Relaxed structures: Ag2CdGeSSe3

The S and Se atoms of Ag2CdGeSSe3 were arranged in different patterns on the sites that they share. All patterns used one cell of 16 atoms with 8 of these sites, and the atoms and the lattice relaxed.

Ag2CdGeSSe3 (Cm), relaxed in HSE06 (VASP):
{"group": "Cm", "cell": {"a": 8.19, "b": 8.29, "c": 7.293, "beta": 123.71}, "sites": [["Ag", "4b", 0.4988, 0.2645, 0], ["Cd", "2a", 0.4926, 0, 0.4847], ["Ge", "2a", 0.4998, 0.5, 0.4856], ["S", "2a", 0.1113, 0, 0.2662], ["Se", "2a", 0.1514, 0.5, 0.2456], ["Se", "4b", 0.1126, 0.2278, 0.7224]]}

Ag2CdGeSSe3 (Cm), relaxed in PBEsol (VASP):
{"group": "Cm", "cell": {"a": 8.148, "b": 8.26, "c": 7.141, "beta": 124.35}, "sites": [["Ag", "4b", 0.4952, 0.2663, 0.0017], ["Cd", "2a", 0.4971, 0, 0.4833], ["Ge", "2a", 0.0022, 0, 0.4859], ["S", "2a", 0.1141, 0, 0.2598], ["Se", "2a", 0.1461, 0.5, 0.2334], ["Se", "4b", 0.114, 0.2307, 0.7307]]}

Ag2CdGeSSe3 (Amm2), relaxed in PBEsol (VASP):
{"group": "Amm2", "cell": {"a": 8.149, "b": 8.263, "c": 11.795}, "sites": [["Ag", "8f", 0.2516, 0.2325, 0.0014], ["Cd", "2a", 0, 0, 0.7579], ["Cd", "2b", 0.5, 0, 0.2626], ["Ge", "2a", 0, 0, 0.2604], ["Ge", "2b", 0.5, 0, 0.7587], ["S", "4c", 0.274, 0, 0.8715], ["Se", "4c", 0.2292, 0, 0.3864], ["Se", "4d", 0, 0.2289, 0.1366], ["Se", "4e", 0.5, 0.2323, 0.6375]]}

Ag2CdGeSSe3 (Amm2), relaxed in r2SCAN (VASP):
{"group": "Amm2", "cell": {"a": 8.187, "b": 8.288, "c": 12.033}, "sites": [["Ag", "8f", 0.2515, 0.2309, 0.0017], ["Cd", "2a", 0, 0, 0.7571], ["Cd", "2b", 0.5, 0, 0.2626], ["Ge", "2a", 0, 0, 0.2612], ["Ge", "2b", 0.5, 0, 0.7582], ["S", "4c", 0.2763, 0, 0.8681], ["Se", "4c", 0.2274, 0, 0.3839], ["Se", "4d", 0, 0.2263, 0.1395], ["Se", "4e", 0.5, 0.2303, 0.64]]}

Ag2CdGeSSe3 (Aem2), relaxed in PBEsol (VASP):
{"group": "Aem2", "cell": {"a": 8.149, "b": 8.263, "c": 11.799}, "sites": [["Ag", "4a", 0, 0, 0.2389], ["Ag", "4b", 0.5, 0, 0.2643], ["Cd", "4c", 0.244, 0.25, 0.0101], ["Ge", "4c", 0.2456, 0.25, 0.5096], ["S", "4c", 0.025, 0.25, 0.6259], ["Se", "4c", 0.4808, 0.25, 0.632], ["Se", "8d", 0.2395, 0.0196, 0.3869]]}

Ag2CdGeSSe3 (Aem2), relaxed in r2SCAN (VASP):
{"group": "Aem2", "cell": {"a": 8.191, "b": 8.295, "c": 12.025}, "sites": [["Ag", "4a", 0, 0, 0.2403], ["Ag", "4b", 0.5, 0, 0.2637], ["Cd", "4c", 0.2449, 0.25, 0.0098], ["Ge", "4c", 0.2448, 0.25, 0.5096], ["S", "4c", 0.0262, 0.25, 0.623], ["Se", "4c", 0.4776, 0.25, 0.6288], ["Se", "8d", 0.2403, 0.0218, 0.3896]]}

Ag2CdGeSSe3 (P1), relaxed in PBEsol (VASP):
16
Lattice="-0.0408 -4.0849 -5.889 0.0168 4.1186 -5.9121 8.2025 -0.0581 0.0133" pbc="T T T"
Se 4.335 -0.045 -10.367
S 8.057 -0.076 -10.256
Cd 2.074 0.04 -8.941
Ge 6.243 0.006 -8.909
S 6.258 1.854 -7.598
Se 2.035 -2.176 -7.472
Se 2.079 2.254 -7.476
Se 6.226 -1.891 -7.441
Ag 4.283 2.01 -6.128
Ag 4.113 -2.085 -5.967
Ag 8.12 2.116 -5.975
Ag 0.029 -2.192 -5.828
Se 0.239 0.032 -4.516
Se 4.037 0.014 -4.468
Ge 2.121 0.02 -3.041
Cd 6.25 -0.046 -3.006

Ag2CdGeSSe3 (P1), relaxed in r2SCAN (VASP):
16
Lattice="-0.041 -4.0983 -6.0059 0.0143 4.1351 -6.0315 8.2363 -0.0607 0.0155" pbc="T T T"
Se 4.373 -0.044 -10.538
S 8.075 -0.071 -10.422
Cd 2.087 0.044 -9.115
Ge 6.268 0.007 -9.085
S 6.276 1.848 -7.787
Se 2.047 -2.198 -7.655
Se 2.083 2.283 -7.657
Se 6.251 -1.875 -7.622
Ag 4.3 2.009 -6.242
Ag 4.13 -2.101 -6.086
Ag 8.134 2.131 -6.092
Ag 0.031 -2.211 -5.954
Se 0.259 0.032 -4.577
Se 4.033 0.006 -4.521
Ge 2.127 0.021 -3.1
Cd 6.276 -0.038 -3.072
